Relaxed structures: C22H12N2O2S

Hydrostatic pressure was applied to C22H12N2O2S. The atoms and the lattice relaxed at each pressure.

C22H12N2O2S (P-1), relaxed in rVV10 (our DFT code):
{"group": "P-1", "cell": {"a": 7.117, "b": 10.501, "c": 10.601, "alpha": 97.78, "beta": 92.77, "gamma": 98.95}, "sites": [["C", "2i", 0.0977, 0.3209, 0.9698], ["C", "2i", 0.1131, 0.1915, 0.9852], ["C", "2i", 0.121, 0.36, 0.8516], ["C", "2i", 0.1491, 0.1026, 0.8839], ["C", "2i", 0.1584, 0.2711, 0.7459], ["C", "2i", 0.1722, 0.1386, 0.7602], ["C", "2i", 0.181, 0.3119, 0.6251], ["C", "2i", 0.2078, 0.0514, 0.6488], ["C", "2i", 0.2156, 0.9155, 0.6519], ["C", "2i", 0.2187, 0.2282, 0.521], ["C", "2i", 0.2338, 0.0965, 0.5294], ["C", "2i", 0.2534, 0.8267, 0.5323], ["C", "2i", 0.2734, 0.0104, 0.4135], ["C", "2i", 0.2826, 0.8763, 0.4131], ["C", "2i", 0.3044, 0.0635, 0.2986], ["C", "2i", 0.3198, 0.7948, 0.2984], ["C", "2i", 0.3321, 0.6602, 0.2904], ["C", "2i", 0.3385, 0.9873, 0.1882], ["C", "2i", 0.3464, 0.8533, 0.184], ["C", "2i", 0.3687, 0.5892, 0.1769], ["C", "2i", 0.3812, 0.7774, 0.0688], ["C", "2i", 0.3927, 0.647, 0.0649], ["H", "2i", 0.0679, 0.3884, 0.051], ["H", "2i", 0.0941, 0.1607, 0.0786], ["H", "2i", 0.1096, 0.4589, 0.836], ["H", "2i", 0.1596, 0.0038, 0.8991], ["H", "2i", 0.1656, 0.4116, 0.6142], ["H", "2i", 0.2339, 0.2666, 0.4313], ["H", "2i", 0.3037, 0.1662, 0.2949], ["H", "2i", 0.3121, 0.6117, 0.3737], ["H", "2i", 0.3616, 0.0316, 0.1016], ["H", "2i", 0.3792, 0.4865, 0.1753], ["H", "2i", 0.3972, 0.8237, 0.9831], ["H", "2i", 0.4181, 0.5898, 0.9758], ["N", "2i", 0.1904, 0.8549, 0.7515], ["N", "2i", 0.2558, 0.7063, 0.551], ["O", "2i", 0.03, 0.6151, 0.7117], ["O", "2i", 0.3802, 0.6669, 0.7706], ["S", "2i", 0.2126, 0.6979, 0.7046]]}

C22H12N2O2S (P-1), at 2 GPa, relaxed in rVV10 (VASP):
{"group": "P-1", "cell": {"a": 6.727, "b": 10.212, "c": 10.376, "alpha": 97.02, "beta": 92.9, "gamma": 100.4}, "sites": [["C", "2i", 0.0953, 0.3267, 0.9722], ["C", "2i", 0.112, 0.1942, 0.9887], ["C", "2i", 0.1222, 0.369, 0.8521], ["C", "2i", 0.1496, 0.1049, 0.8854], ["C", "2i", 0.1634, 0.2804, 0.7446], ["C", "2i", 0.1744, 0.144, 0.7593], ["C", "2i", 0.1945, 0.3249, 0.6223], ["C", "2i", 0.2093, 0.056, 0.646], ["C", "2i", 0.2109, 0.9161, 0.6495], ["C", "2i", 0.2349, 0.2406, 0.5164], ["C", "2i", 0.2406, 0.104, 0.5244], ["C", "2i", 0.2479, 0.8259, 0.5286], ["C", "2i", 0.2762, 0.0159, 0.4065], ["C", "2i", 0.2815, 0.8778, 0.4076], ["C", "2i", 0.3061, 0.07, 0.2881], ["C", "2i", 0.318, 0.7938, 0.2921], ["C", "2i", 0.329, 0.6557, 0.2869], ["C", "2i", 0.3388, 0.9909, 0.1764], ["C", "2i", 0.3463, 0.8536, 0.1746], ["C", "2i", 0.3679, 0.5829, 0.1727], ["C", "2i", 0.3815, 0.7753, 0.0585], ["C", "2i", 0.3939, 0.6419, 0.0575], ["H", "2i", 0.0632, 0.3945, 0.0544], ["H", "2i", 0.092, 0.1615, 0.084], ["H", "2i", 0.1112, 0.4706, 0.8368], ["H", "2i", 0.1603, 0.0034, 0.9007], ["H", "2i", 0.1838, 0.4277, 0.6105], ["H", "2i", 0.2581, 0.2824, 0.4258], ["H", "2i", 0.3053, 0.1753, 0.2824], ["H", "2i", 0.3062, 0.6058, 0.3724], ["H", "2i", 0.361, 0.0355, 0.0868], ["H", "2i", 0.3784, 0.4779, 0.1736], ["H", "2i", 0.3967, 0.8219, 0.9697], ["H", "2i", 0.4203, 0.5832, 0.968], ["N", "2i", 0.1801, 0.8522, 0.7511], ["N", "2i", 0.2437, 0.7011, 0.5481], ["O", "2i", 0.0032, 0.3917, 0.2906], ["O", "2i", 0.3685, 0.6561, 0.7697], ["S", "2i", 0.1948, 0.6916, 0.7028]]}

C22H12N2O2S (P-1), at 2 GPa, relaxed in r2SCAN+D3(BJ) (our DFT code):
{"group": "P-1", "cell": {"a": 6.718, "b": 10.195, "c": 10.362, "alpha": 97.15, "beta": 92.89, "gamma": 100.26}, "sites": [["C", "2i", 0.0967, 0.3265, 0.9709], ["C", "2i", 0.1135, 0.1947, 0.9876], ["C", "2i", 0.1234, 0.3679, 0.8513], ["C", "2i", 0.1504, 0.1049, 0.8852], ["C", "2i", 0.1637, 0.2787, 0.7447], ["C", "2i", 0.1747, 0.1431, 0.7596], ["C", "2i", 0.1938, 0.3222, 0.6228], ["C", "2i", 0.2092, 0.055, 0.6469], ["C", "2i", 0.2107, 0.9157, 0.6503], ["C", "2i", 0.2335, 0.2379, 0.5175], ["C", "2i", 0.2399, 0.1021, 0.5259], ["C", "2i", 0.2478, 0.8254, 0.5298], ["C", "2i", 0.2756, 0.014, 0.4083], ["C", "2i", 0.2811, 0.8766, 0.4091], ["C", "2i", 0.3054, 0.0679, 0.2907], ["C", "2i", 0.3175, 0.793, 0.2941], ["C", "2i", 0.3283, 0.6555, 0.2884], ["C", "2i", 0.3377, 0.9891, 0.1793], ["C", "2i", 0.3451, 0.8524, 0.1771], ["C", "2i", 0.3669, 0.5831, 0.1745], ["C", "2i", 0.3798, 0.7745, 0.0612], ["C", "2i", 0.3923, 0.6418, 0.0599], ["H", "2i", 0.0644, 0.3944, 0.0524], ["H", "2i", 0.0942, 0.1627, 0.0826], ["H", "2i", 0.1128, 0.4689, 0.8354], ["H", "2i", 0.1611, 0.004, 0.9008], ["H", "2i", 0.1832, 0.4248, 0.6113], ["H", "2i", 0.2561, 0.279, 0.4273], ["H", "2i", 0.3044, 0.1726, 0.2852], ["H", "2i", 0.3063, 0.606, 0.3735], ["H", "2i", 0.3598, 0.0334, 0.0903], ["H", "2i", 0.3773, 0.4786, 0.175], ["H", "2i", 0.3948, 0.8211, 0.9732], ["H", "2i", 0.4185, 0.5831, 0.9706], ["N", "2i", 0.1796, 0.8518, 0.7505], ["N", "2i", 0.2437, 0.7019, 0.5502], ["O", "2i", 0.0013, 0.3893, 0.291], ["O", "2i", 0.3656, 0.6582, 0.7703], ["S", "2i", 0.1944, 0.6932, 0.7031]]}

C22H12N2O2S (P-1), at 2 GPa, relaxed in HSE06+D3(BJ) (our DFT code):
{"group": "P-1", "cell": {"a": 6.74, "b": 10.196, "c": 10.351, "alpha": 97.09, "beta": 92.95, "gamma": 99.72}, "sites": [["C", "2i", 0.0974, 0.3245, 0.9706], ["C", "2i", 0.1132, 0.1925, 0.9868], ["C", "2i", 0.1234, 0.3659, 0.8514], ["C", "2i", 0.15, 0.1032, 0.8846], ["C", "2i", 0.1635, 0.2769, 0.7447], ["C", "2i", 0.1745, 0.1417, 0.7593], ["C", "2i", 0.1926, 0.3203, 0.6227], ["C", "2i", 0.2091, 0.0541, 0.6468], ["C", "2i", 0.2117, 0.9149, 0.6503], ["C", "2i", 0.2319, 0.2362, 0.5176], ["C", "2i", 0.2389, 0.1008, 0.5261], ["C", "2i", 0.2491, 0.8249, 0.5296], ["C", "2i", 0.2754, 0.013, 0.4085], ["C", "2i", 0.2815, 0.8764, 0.4089], ["C", "2i", 0.3052, 0.0673, 0.2913], ["C", "2i", 0.3176, 0.7932, 0.294], ["C", "2i", 0.3287, 0.656, 0.2884], ["C", "2i", 0.3382, 0.9891, 0.1803], ["C", "2i", 0.3454, 0.8525, 0.1777], ["C", "2i", 0.3667, 0.5838, 0.1748], ["C", "2i", 0.3806, 0.775, 0.062], ["C", "2i", 0.3924, 0.6427, 0.0605], ["H", "2i", 0.066, 0.3923, 0.0524], ["H", "2i", 0.0935, 0.1603, 0.0817], ["H", "2i", 0.1128, 0.467, 0.8356], ["H", "2i", 0.1603, 0.0021, 0.8998], ["H", "2i", 0.1816, 0.4227, 0.6114], ["H", "2i", 0.2537, 0.2772, 0.4273], ["H", "2i", 0.304, 0.172, 0.2861], ["H", "2i", 0.3066, 0.6065, 0.3736], ["H", "2i", 0.3604, 0.0338, 0.0915], ["H", "2i", 0.3772, 0.4793, 0.175], ["H", "2i", 0.3962, 0.8217, 0.9741], ["H", "2i", 0.4184, 0.5842, 0.971], ["N", "2i", 0.1823, 0.8512, 0.7497], ["N", "2i", 0.2462, 0.7025, 0.5502], ["O", "2i", 0.006, 0.6117, 0.709], ["O", "2i", 0.3696, 0.6589, 0.7693], ["S", "2i", 0.1988, 0.6935, 0.7028]]}

C22H12N2O2S (P-1), at 3 GPa, relaxed in rVV10 (VASP):
{"group": "P-1", "cell": {"a": 6.627, "b": 10.134, "c": 10.314, "alpha": 96.86, "beta": 92.92, "gamma": 100.86}, "sites": [["C", "2i", 0.0941, 0.3287, 0.9729], ["C", "2i", 0.1115, 0.1955, 0.9895], ["C", "2i", 0.1216, 0.3719, 0.8522], ["C", "2i", 0.1494, 0.1061, 0.8856], ["C", "2i", 0.1638, 0.2835, 0.7441], ["C", "2i", 0.1745, 0.146, 0.759], ["C", "2i", 0.1973, 0.329, 0.6214], ["C", "2i", 0.2095, 0.0579, 0.6452], ["C", "2i", 0.2103, 0.9171, 0.6488], ["C", "2i", 0.239, 0.2446, 0.5151], ["C", "2i", 0.2422, 0.1067, 0.5231], ["C", "2i", 0.2471, 0.8266, 0.5275], ["C", "2i", 0.2768, 0.0181, 0.4046], ["C", "2i", 0.2815, 0.879, 0.406], ["C", "2i", 0.3054, 0.0724, 0.2852], ["C", "2i", 0.3182, 0.7944, 0.2905], ["C", "2i", 0.3291, 0.6555, 0.286], ["C", "2i", 0.338, 0.9925, 0.1731], ["C", "2i", 0.3465, 0.8546, 0.172], ["C", "2i", 0.3691, 0.5822, 0.1717], ["C", "2i", 0.3818, 0.7755, 0.0556], ["C", "2i", 0.3952, 0.6415, 0.0556], ["H", "2i", 0.0614, 0.3965, 0.0554], ["H", "2i", 0.0913, 0.1622, 0.0853], ["H", "2i", 0.1104, 0.4741, 0.8371], ["H", "2i", 0.1603, 0.0038, 0.9007], ["H", "2i", 0.1879, 0.4327, 0.6093], ["H", "2i", 0.2648, 0.2874, 0.4244], ["H", "2i", 0.3038, 0.1783, 0.2789], ["H", "2i", 0.3058, 0.6053, 0.3722], ["H", "2i", 0.3595, 0.037, 0.0827], ["H", "2i", 0.38, 0.4767, 0.1733], ["H", "2i", 0.3961, 0.8222, 0.966], ["H", "2i", 0.4221, 0.5824, 0.9659], ["N", "2i", 0.1787, 0.8524, 0.7511], ["N", "2i", 0.242, 0.7006, 0.5472], ["O", "2i", 0.0099, 0.393, 0.291], ["O", "2i", 0.3682, 0.6549, 0.7691], ["S", "2i", 0.1922, 0.691, 0.7023]]}

C22H12N2O2S (P-1), at 3 GPa, relaxed in r2SCAN+D3(BJ) (our DFT code):
{"group": "P-1", "cell": {"a": 6.607, "b": 10.111, "c": 10.288, "alpha": 96.98, "beta": 93.01, "gamma": 100.65}, "sites": [["C", "2i", 0.0951, 0.3282, 0.9719], ["C", "2i", 0.1127, 0.1956, 0.9889], ["C", "2i", 0.1223, 0.3706, 0.8517], ["C", "2i", 0.1501, 0.1058, 0.8857], ["C", "2i", 0.1641, 0.2817, 0.7444], ["C", "2i", 0.1747, 0.145, 0.7594], ["C", "2i", 0.1963, 0.3263, 0.622], ["C", "2i", 0.2092, 0.0567, 0.6461], ["C", "2i", 0.2099, 0.9164, 0.6497], ["C", "2i", 0.2374, 0.2418, 0.5162], ["C", "2i", 0.2413, 0.1047, 0.5244], ["C", "2i", 0.2473, 0.8257, 0.5288], ["C", "2i", 0.2766, 0.0161, 0.4063], ["C", "2i", 0.2814, 0.8777, 0.4075], ["C", "2i", 0.3055, 0.0702, 0.2876], ["C", "2i", 0.3177, 0.7933, 0.2922], ["C", "2i", 0.3284, 0.6549, 0.2874], ["C", "2i", 0.3378, 0.9905, 0.1759], ["C", "2i", 0.3454, 0.853, 0.1743], ["C", "2i", 0.3678, 0.582, 0.1733], ["C", "2i", 0.3805, 0.7743, 0.0582], ["C", "2i", 0.3936, 0.6409, 0.0578], ["H", "2i", 0.0619, 0.3962, 0.0537], ["H", "2i", 0.0932, 0.1631, 0.0845], ["H", "2i", 0.1114, 0.4723, 0.8359], ["H", "2i", 0.1612, 0.0041, 0.9012], ["H", "2i", 0.1868, 0.4297, 0.6103], ["H", "2i", 0.2626, 0.284, 0.4258], ["H", "2i", 0.3039, 0.1757, 0.2816], ["H", "2i", 0.3057, 0.6051, 0.3733], ["H", "2i", 0.3594, 0.0349, 0.0859], ["H", "2i", 0.3785, 0.4767, 0.1745], ["H", "2i", 0.3951, 0.821, 0.9692], ["H", "2i", 0.4205, 0.5818, 0.9683], ["N", "2i", 0.1778, 0.8517, 0.7507], ["N", "2i", 0.2423, 0.7011, 0.5494], ["O", "2i", 0.0082, 0.3911, 0.2914], ["O", "2i", 0.3655, 0.6566, 0.7705], ["S", "2i", 0.1918, 0.6922, 0.7029]]}

C22H12N2O2S (P-1), at 4 GPa, relaxed in rVV10 (VASP):
{"group": "P-1", "cell": {"a": 6.542, "b": 10.071, "c": 10.256, "alpha": 96.75, "beta": 93.01, "gamma": 101.19}, "sites": [["C", "2i", 0.0926, 0.3301, 0.9734], ["C", "2i", 0.1107, 0.1964, 0.9902], ["C", "2i", 0.1204, 0.3741, 0.8522], ["C", "2i", 0.1487, 0.1069, 0.8856], ["C", "2i", 0.1639, 0.2859, 0.7436], ["C", "2i", 0.1743, 0.1477, 0.7585], ["C", "2i", 0.1996, 0.3323, 0.6205], ["C", "2i", 0.2094, 0.0594, 0.6443], ["C", "2i", 0.2097, 0.9179, 0.6481], ["C", "2i", 0.2427, 0.2479, 0.514], ["C", "2i", 0.2434, 0.1089, 0.5217], ["C", "2i", 0.2466, 0.8271, 0.5265], ["C", "2i", 0.2775, 0.0199, 0.4027], ["C", "2i", 0.2818, 0.88, 0.4046], ["C", "2i", 0.3053, 0.0742, 0.2825], ["C", "2i", 0.3185, 0.7948, 0.289], ["C", "2i", 0.3293, 0.6552, 0.2852], ["C", "2i", 0.3378, 0.9935, 0.1702], ["C", "2i", 0.3469, 0.855, 0.1697], ["C", "2i", 0.37, 0.5814, 0.1708], ["C", "2i", 0.3821, 0.7753, 0.0532], ["C", "2i", 0.3963, 0.6408, 0.0539], ["H", "2i", 0.0594, 0.398, 0.0562], ["H", "2i", 0.0904, 0.1627, 0.0865], ["H", "2i", 0.109, 0.4768, 0.8373], ["H", "2i", 0.1599, 0.004, 0.9007], ["H", "2i", 0.1914, 0.4367, 0.6082], ["H", "2i", 0.2712, 0.2915, 0.4232], ["H", "2i", 0.3029, 0.1806, 0.2758], ["H", "2i", 0.3054, 0.6048, 0.372], ["H", "2i", 0.3585, 0.0379, 0.0789], ["H", "2i", 0.381, 0.4754, 0.1731], ["H", "2i", 0.3957, 0.8218, 0.9628], ["H", "2i", 0.4236, 0.5812, 0.9641], ["N", "2i", 0.1774, 0.8526, 0.751], ["N", "2i", 0.2404, 0.7002, 0.5463], ["O", "2i", 0.0158, 0.3939, 0.2916], ["O", "2i", 0.3679, 0.6538, 0.7688], ["S", "2i", 0.1898, 0.6905, 0.7017]]}

C22H12N2O2S (P-1), at 4 GPa, relaxed in HSE06+D3(BJ) (our DFT code):
{"group": "P-1", "cell": {"a": 6.527, "b": 10.037, "c": 10.217, "alpha": 96.81, "beta": 93.2, "gamma": 100.56}, "sites": [["C", "2i", 0.0947, 0.3279, 0.9726], ["C", "2i", 0.112, 0.1944, 0.9893], ["C", "2i", 0.1222, 0.3711, 0.8523], ["C", "2i", 0.1496, 0.1049, 0.8858], ["C", "2i", 0.1642, 0.2822, 0.7445], ["C", "2i", 0.1747, 0.1451, 0.7593], ["C", "2i", 0.1977, 0.3277, 0.6217], ["C", "2i", 0.2092, 0.0571, 0.6456], ["C", "2i", 0.2103, 0.916, 0.6495], ["C", "2i", 0.239, 0.2433, 0.5156], ["C", "2i", 0.2415, 0.1054, 0.5239], ["C", "2i", 0.2476, 0.8252, 0.5279], ["C", "2i", 0.2764, 0.0166, 0.405], ["C", "2i", 0.2815, 0.878, 0.4061], ["C", "2i", 0.305, 0.0714, 0.286], ["C", "2i", 0.3175, 0.7933, 0.2907], ["C", "2i", 0.3284, 0.6543, 0.2865], ["C", "2i", 0.3377, 0.9916, 0.174], ["C", "2i", 0.346, 0.8534, 0.1727], ["C", "2i", 0.368, 0.5812, 0.1725], ["C", "2i", 0.3816, 0.7746, 0.0563], ["C", "2i", 0.3947, 0.6407, 0.0564], ["H", "2i", 0.062, 0.396, 0.0551], ["H", "2i", 0.0921, 0.1612, 0.0853], ["H", "2i", 0.1111, 0.4735, 0.8369], ["H", "2i", 0.1605, 0.0023, 0.9009], ["H", "2i", 0.1887, 0.4318, 0.6098], ["H", "2i", 0.2653, 0.2861, 0.4248], ["H", "2i", 0.3029, 0.1775, 0.2799], ["H", "2i", 0.3049, 0.6041, 0.3729], ["H", "2i", 0.3591, 0.0364, 0.0835], ["H", "2i", 0.3787, 0.4754, 0.1739], ["H", "2i", 0.3963, 0.8214, 0.9668], ["H", "2i", 0.4217, 0.5813, 0.9667], ["N", "2i", 0.1786, 0.8507, 0.7501], ["N", "2i", 0.2432, 0.7007, 0.5488], ["O", "2i", 0.0079, 0.392, 0.292], ["O", "2i", 0.3691, 0.6556, 0.7694], ["S", "2i", 0.1933, 0.6912, 0.7022]]}
